Relaxed structures: LuAlO3

In LuAlO3, every Lu atom was replaced by Sc or Ga. Each began in the structure of LuAlO3, and the atoms and the lattice relaxed within its symmetry.

GaAlO3 (R3c), held on the lattice of LuAlO3, relaxed in PBE (VASP):
{"group": "R3c", "cell": {"a": 5.235, "c": 13.036}, "sites": [["Al", "6a", 0, 0, 0.1475], ["Ga", "6a", 0, 0, 0.3616], ["O", "18b", 0.0174, 0.311, 0.747]]}
